Relaxed structures: Nb2Sn2S7Se

In Nb2Sn2S7Se, one Nb atom in 6 (next to 3 S and 3 Se) was replaced by Ga or Bi. All runs used one cell of 36 atoms, in which the atoms and the lattice relaxed.

Nb2Sn2S7Se (P3m1), relaxed in HSE06+D3(BJ):
{"group": "P3m1", "cell": {"a": 3.48, "c": 22.967}, "sites": [["Nb", "1a", 0, 0, 0.5017], ["Nb", "1a", 0, 0, 0.7415], ["S", "1b", "1/3", "2/3", 0.0642], ["S", "1b", "1/3", "2/3", 0.3206], ["S", "1b", "1/3", "2/3", 0.5654], ["S", "1c", "2/3", "1/3", 0.1896], ["S", "1c", "2/3", "1/3", 0.4382], ["S", "1c", "2/3", "1/3", 0.6787], ["S", "1c", "2/3", "1/3", 0.9332], ["Se", "1b", "1/3", "2/3", 0.8128], ["Sn", "1a", 0, 0, 0.2552], ["Sn", "1a", 0, 0, 0.9988]]}

Ga substituting for Nb (next to 3 S and 3 Se) in Nb2Sn2S7Se (P3m1), 1 in 6, relaxed in r2SCAN+D3(BJ):
{"group": "P31m", "cell": {"a": 6.181, "c": 23.686}, "sites": [["Ga", "1a", 0, 0, 0.2549], ["Nb", "1a", 0, 0, 0.4984], ["Nb", "2b", "1/3", "2/3", 0.2617], ["Nb", "2b", "1/3", "2/3", 0.4984], ["S", "3c", 0, 0.3272, 0.3163], ["S", "3c", 0, 0.3333, 0.5591], ["S", "3c", 0, 0.3333, 0.8079], ["S", "3c", 0, 0.3334, 0.0637], ["S", "3c", 0, 0.6665, 0.4375], ["S", "3c", 0, 0.6667, 0.9375], ["S", "3c", 0, "2/3", 0.6818], ["Se", "3c", 0, 0.6608, 0.1929], ["Sn", "1a", 0, 0, 0.0006], ["Sn", "1a", 0, 0, 0.7449], ["Sn", "2b", "1/3", "2/3", 0.0005], ["Sn", "2b", "1/3", "2/3", 0.7449]]}

Ga substituting for Nb (next to 3 S and 3 Se) in Nb2Sn2S7Se (P3m1), 1 in 6, relaxed in rVV10:
{"group": "P31m", "cell": {"a": 6.301, "c": 23.508}, "sites": [["Ga", "1a", 0, 0, 0.249], ["Nb", "1a", 0, 0, 0.4993], ["Nb", "2b", "1/3", "2/3", 0.2631], ["Nb", "2b", "1/3", "2/3", 0.4992], ["S", "3c", 0, 0.3288, 0.3167], ["S", "3c", 0, 0.3327, 0.0651], ["S", "3c", 0, 0.3333, 0.8103], ["S", "3c", 0, 0.3334, 0.5607], ["S", "3c", 0, 0.666, 0.9353], ["S", "3c", 0, 0.6666, 0.4375], ["S", "3c", 0, 0.6666, 0.6806], ["Se", "3c", 0, 0.6509, 0.1907], ["Sn", "1a", 0, 0, 0.7454], ["Sn", "1a", 0, 0, 0.9998], ["Sn", "2b", "1/3", "2/3", 0.0002], ["Sn", "2b", "1/3", "2/3", 0.7455]]}

Ga substituting for Nb (next to 3 S and 3 Se) in Nb2Sn2S7Se (P3m1), 1 in 6, relaxed in HSE06+D3(BJ):
{"group": "P31m", "cell": {"a": 6.09, "c": 22.854}, "sites": [["Ga", "1a", 0, 0, 0.2573], ["Nb", "1a", 0, 0, 0.4982], ["Nb", "2b", "1/3", "2/3", 0.2604], ["Nb", "2b", "1/3", "2/3", 0.4982], ["S", "3c", 0, 0.3301, 0.3186], ["S", "3c", 0, 0.3333, 0.5614], ["S", "3c", 0, 0.3334, 0.81], ["S", "3c", 0, 0.3339, 0.0664], ["S", "3c", 0, 0.6664, 0.4348], ["S", "3c", 0, 0.6667, 0.6795], ["S", "3c", 0, 0.667, 0.9359], ["Se", "3c", 0, 0.6635, 0.1902], ["Sn", "1a", 0, 0, 0.0012], ["Sn", "1a", 0, 0, 0.7447], ["Sn", "2b", "1/3", "2/3", 0.001], ["Sn", "2b", "1/3", "2/3", 0.7447]]}

Bi substituting for Nb (next to 3 S and 3 Se) in Nb2Sn2S7Se (P3m1), 1 in 6, relaxed in r2SCAN+D3(BJ):
{"group": "P31m", "cell": {"a": 6.25, "c": 23.583}, "sites": [["Bi", "1a", 0, 0, 0.263], ["Nb", "1a", 0, 0, 0.4996], ["Nb", "2b", "1/3", "2/3", 0.2588], ["Nb", "2b", "1/3", "2/3", 0.4991], ["S", "3c", 0, 0.3332, 0.0622], ["S", "3c", 0, 0.3333, 0.8073], ["S", "3c", 0, 0.3337, 0.5594], ["S", "3c", 0, 0.3793, 0.3217], ["S", "3c", 0, 0.6665, 0.9366], ["S", "3c", 0, 0.6667, 0.6818], ["S", "3c", 0, 0.6681, 0.4388], ["Se", "3c", 0, 0.6458, 0.1891], ["Sn", "1a", 0, 0, 0.7444], ["Sn", "1a", 0, 0, 0.9991], ["Sn", "2b", "1/3", "2/3", 0.7444], ["Sn", "2b", "1/3", "2/3", 0.9993]]}

Bi substituting for Nb (next to 3 S and 3 Se) in Nb2Sn2S7Se (P3m1), 1 in 6, relaxed in rVV10:
{"group": "P31m", "cell": {"a": 6.365, "c": 23.399}, "sites": [["Bi", "1a", 0, 0, 0.2599], ["Nb", "1a", 0, 0, 0.5004], ["Nb", "2b", "1/3", "2/3", 0.2589], ["Nb", "2b", "1/3", "2/3", 0.4999], ["S", "3c", 0, 0.3327, 0.0638], ["S", "3c", 0, 0.3333, 0.8099], ["S", "3c", 0, 0.3337, 0.561], ["S", "3c", 0, 0.3794, 0.3221], ["S", "3c", 0, 0.6661, 0.9343], ["S", "3c", 0, 0.6667, 0.6806], ["S", "3c", 0, 0.668, 0.4387], ["Se", "3c", 0, 0.6398, 0.1865], ["Sn", "1a", 0, 0, 0.7451], ["Sn", "1a", 0, 0, 0.9984], ["Sn", "2b", "1/3", "2/3", 0.7451], ["Sn", "2b", "1/3", "2/3", 0.9988]]}

Bi substituting for Nb (next to 3 S and 3 Se) in Nb2Sn2S7Se (P3m1), 1 in 6, relaxed in HSE06+D3(BJ):
{"group": "P31m", "cell": {"a": 6.156, "c": 22.709}, "sites": [["Bi", "1a", 0, 0, 0.2668], ["Nb", "1a", 0, 0, 0.4991], ["Nb", "2b", "1/3", "2/3", 0.2574], ["Nb", "2b", "1/3", "2/3", 0.4983], ["S", "3c", 0, 0.3334, 0.8094], ["S", "3c", 0, 0.3339, 0.0654], ["S", "3c", 0, 0.334, 0.5614], ["S", "3c", 0, 0.3868, 0.3239], ["S", "3c", 0, 0.6668, 0.6793], ["S", "3c", 0, 0.6669, 0.9352], ["S", "3c", 0, 0.669, 0.4355], ["Se", "3c", 0, 0.6516, 0.1865], ["Sn", "1a", 0, 0, 0.0002], ["Sn", "1a", 0, 0, 0.7442], ["Sn", "2b", "1/3", "2/3", 0.7441], ["Sn", "2b", "1/3", "2/3", 0]]}
